CsIn5Bi2 (P3m1)

CsIn5Bi2 was modelled from CsNa5Bi2 (P3m1) by replacing Na by In.

How was it computed?
We optimised the atoms and lattice with plane-wave r2SCAN in our DFT code, keeping the symmetry. For comparison we relaxed it with PBEsol (our DFT code).

Computing times, on virtual CPUs of a shared AMD EPYC server
Method | k-points | One run
r2SCAN (our DFT code) | 8×8×4 | 1.7 min on 1 CPU
PBEsol (our DFT code) | 8×8×4 | 78 s on 1 CPU
r2SCAN+SOC (our DFT code) | 8×8×4 | 4.4 min on 8 CPUs
TASK (VASP) | 8×8×4 | not given
HSE06 (VASP) | 5×5×2 | not given
HSE03 (our DFT code) | 8×8×4 | 58 s on 12 CPUs
One run is the wall time to compute the 8-atom cell from scratch, at fixed geometry with those k-points, plus any analysis of its bands, orbitals and charges, which differs between methods.

A machine-learned potential finds that this structure, once disturbed, distorts and gains at least 22 meV per atom. The density of states is a broadened average over interpolated bands, and can be 20% or more from the value at the Fermi level itself.

Where are the atoms?
The crystal is trigonal (P3m1). Its primitive cell in JSON:
{"lattice_angstrom": [[5.5899, 0.0, 0.0], [-2.7949, 4.841, 0.0], [0.0, 0.0, 10.8894]], "species": ["In", "In", "In", "In", "In", "Cs", "Bi", "Bi"], "fractional": [[0.0, 0.0, 0.3353], [0.3333, 0.6667, 0.4853], [0.3333, 0.6667, 0.7493], [0.6667, 0.3333, 0.2795], [0.6667, 0.3333, 0.571], [0.0, 0.0, 0.9876], [0.0, 0.0, 0.625], [0.3333, 0.6667, 0.2198]]}

What does the calculation predict?
Property | Method and value
Formation energy (eV/atom) | r2SCAN gives −0.049, PBEsol gives −0.017
Volume per atom (Å³) | r2SCAN gives 36.83, PBEsol gives 34.96
Density of states at E_F (states/eV per atom) | r2SCAN gives 0.50, PBEsol gives 0.55
Highest phonon at Γ (cm⁻¹) | r2SCAN gives 168, PBEsol gives 161

It has no band gap in r2SCAN, and the states at the Fermi level are mainly In p and Bi p. It has none in HSE03 either. With 11×11×5 k-points in place of 8×8×4, r2SCAN gives a density of states at E_F of 0.54 states/eV per atom.

What is known of its stability?
At 0 K, r2SCAN finds a vibration that is very soft or unstable.